Relaxed structures: Ni4Co2AuIn3

Biaxial strain was applied to Ni4Co2AuIn3 in the (001) plane. Positive strain is tensile. Indices refer to the conventional cell of the ordered crystal (Pm). The atoms and the rest of the lattice relaxed, so that the only stress is the imposed one.

Ni4Co2AuIn3 (Pm), spin-polarized, relaxed in PBEsol:
{"group": "Pm", "cell": {"a": 5.13, "b": 4.019, "c": 7.329, "beta": 94.0}, "sites": [["Au", "1b", 0.3514, 0.5, 0.1422], ["Co", "1b", 0.6705, 0.5, 0.8419], ["Co", "1b", 0.9928, 0.5, 0.4999], ["In", "1a", 0.3913, 0, 0.6883], ["In", "1a", 0.6188, 0, 0.335], ["In", "1a", 0.9756, 0, 0.9964], ["Ni", "1a", 0.1188, 0, 0.3525], ["Ni", "1a", 0.8832, 0, 0.6536], ["Ni", "1b", 0.1422, 0.5, 0.8083], ["Ni", "1b", 0.8554, 0.5, 0.1819]]}

Ni4Co2AuIn3 (Pm), -0.75% biaxial strain in the (001) plane, spin-polarized, relaxed in PBEsol:
{"group": "Pm", "cell": {"a": 5.091, "b": 3.989, "c": 7.41, "beta": 94.34}, "sites": [["Au", "1b", 0.3546, 0.5, 0.1379], ["Co", "1b", 0.6667, 0.5, 0.8445], ["Co", "1b", 0.9949, 0.5, 0.5005], ["In", "1a", 0.3897, 0, 0.6851], ["In", "1a", 0.6192, 0, 0.337], ["In", "1a", 0.9728, 0, 0.9961], ["Ni", "1a", 0.1198, 0, 0.3517], ["Ni", "1a", 0.8822, 0, 0.6545], ["Ni", "1b", 0.141, 0.5, 0.808], ["Ni", "1b", 0.8592, 0.5, 0.1847]]}

Ni4Co2AuIn3 (Pm), -0.75% biaxial strain in the (001) plane, spin-polarized, relaxed in HSE06 (doubtful):
{"group": "Pm", "cell": {"a": 5.201, "b": 4.058, "c": 7.643, "beta": 94.65}, "sites": [["Au", "1b", 0.3459, 0.5, 0.151], ["Co", "1b", 0.0189, 0.5, 0.4913], ["Co", "1b", 0.6513, 0.5, 0.8525], ["In", "1a", 0.3837, 0, 0.6708], ["In", "1a", 0.6261, 0, 0.3288], ["In", "1a", 0.9844, 0, 0.0049], ["Ni", "1a", 0.1231, 0, 0.35], ["Ni", "1a", 0.8812, 0, 0.6572], ["Ni", "1b", 0.1321, 0.5, 0.8136], ["Ni", "1b", 0.8535, 0.5, 0.1799]]}

Ni4Co2AuIn3 (Pm), +0.75% biaxial strain in the (001) plane, spin-polarized, relaxed in PBEsol:
{"group": "Pm", "cell": {"a": 5.168, "b": 4.05, "c": 7.248, "beta": 93.69}, "sites": [["Au", "1b", 0.348, 0.5, 0.1472], ["Co", "1b", 0.6747, 0.5, 0.8381], ["Co", "1b", 0.9901, 0.5, 0.4995], ["In", "1a", 0.3928, 0, 0.6914], ["In", "1a", 0.6186, 0, 0.3331], ["In", "1a", 0.9784, 0, 0.9967], ["Ni", "1a", 0.1182, 0, 0.3533], ["Ni", "1a", 0.884, 0, 0.6529], ["Ni", "1b", 0.1439, 0.5, 0.8088], ["Ni", "1b", 0.8515, 0.5, 0.179]]}

Ni4Co2AuIn3 (Pm), +0.75% biaxial strain in the (001) plane, spin-polarized, relaxed in HSE06 (doubtful):
{"group": "Pm", "cell": {"a": 5.28, "b": 4.12, "c": 7.517, "beta": 94.28}, "sites": [["Au", "1b", 0.3466, 0.5, 0.156], ["Co", "1b", 0.012, 0.5, 0.4914], ["Co", "1b", 0.6544, 0.5, 0.8487], ["In", "1a", 0.3829, 0, 0.6731], ["In", "1a", 0.6264, 0, 0.3255], ["In", "1a", 0.9883, 0, 0.0053], ["Ni", "1a", 0.1221, 0, 0.3508], ["Ni", "1a", 0.8803, 0, 0.6557], ["Ni", "1b", 0.1328, 0.5, 0.8158], ["Ni", "1b", 0.8542, 0.5, 0.1778]]}

Ni4Co2AuIn3 (Pm), +1.5% biaxial strain in the (001) plane, spin-polarized, relaxed in PBEsol:
{"group": "Pm", "cell": {"a": 5.207, "b": 4.08, "c": 7.17, "beta": 93.48}, "sites": [["Au", "1b", 0.3435, 0.5, 0.1533], ["Co", "1b", 0.6798, 0.5, 0.8332], ["Co", "1b", 0.9867, 0.5, 0.4993], ["In", "1a", 0.3945, 0, 0.6942], ["In", "1a", 0.6184, 0, 0.331], ["In", "1a", 0.9812, 0, 0.9972], ["Ni", "1a", 0.1176, 0, 0.3543], ["Ni", "1a", 0.8847, 0, 0.6522], ["Ni", "1b", 0.1469, 0.5, 0.8094], ["Ni", "1b", 0.8467, 0.5, 0.176]]}

Ni4Co2AuIn3 (Pm), +1.5% biaxial strain in the (001) plane, spin-polarized, relaxed in HSE06 (doubtful):
{"group": "Pm", "cell": {"a": 5.319, "b": 4.15, "c": 7.454, "beta": 93.98}, "sites": [["Au", "1b", 0.3475, 0.5, 0.1593], ["Co", "1b", 0.0071, 0.5, 0.4917], ["Co", "1b", 0.6559, 0.5, 0.8463], ["In", "1a", 0.3822, 0, 0.6741], ["In", "1a", 0.6269, 0, 0.3239], ["In", "1a", 0.9912, 0, 0.0054], ["Ni", "1a", 0.1219, 0, 0.3513], ["Ni", "1a", 0.8793, 0, 0.6549], ["Ni", "1b", 0.1329, 0.5, 0.8172], ["Ni", "1b", 0.855, 0.5, 0.1761]]}

Ni4Co2AuIn3 (Pm), +1.5% biaxial strain in the (001) plane, other dimensions held, spin-polarized, relaxed in PBEsol:
{"group": "Pm", "cell": {"a": 5.207, "b": 4.08, "c": 7.329, "beta": 94.06}, "sites": [["Au", "1b", 0.3476, 0.5, 0.1461], ["Co", "1b", 0.6754, 0.5, 0.8407], ["Co", "1b", 0.9914, 0.5, 0.499], ["In", "1a", 0.3933, 0, 0.6914], ["In", "1a", 0.6175, 0, 0.3325], ["In", "1a", 0.9794, 0, 0.9968], ["Ni", "1a", 0.1159, 0, 0.3538], ["Ni", "1a", 0.8851, 0, 0.6526], ["Ni", "1b", 0.1422, 0.5, 0.8076], ["Ni", "1b", 0.8522, 0.5, 0.1794]]}

Ni4Co2AuIn3 (Pm), +1.5% biaxial strain in the (001) plane, other dimensions held, spin-polarized, relaxed in HSE06 (doubtful):
{"group": "Pm", "cell": {"a": 5.319, "b": 4.15, "c": 7.583, "beta": 94.62}, "sites": [["Au", "1b", 0.3458, 0.5, 0.1573], ["Co", "1b", 0.0092, 0.5, 0.4905], ["Co", "1b", 0.6544, 0.5, 0.85], ["In", "1a", 0.384, 0, 0.6718], ["In", "1a", 0.6262, 0, 0.3237], ["In", "1a", 0.9903, 0, 0.0064], ["Ni", "1a", 0.1206, 0, 0.3513], ["Ni", "1a", 0.8822, 0, 0.6556], ["Ni", "1b", 0.1324, 0.5, 0.8158], ["Ni", "1b", 0.8547, 0.5, 0.1775]]}
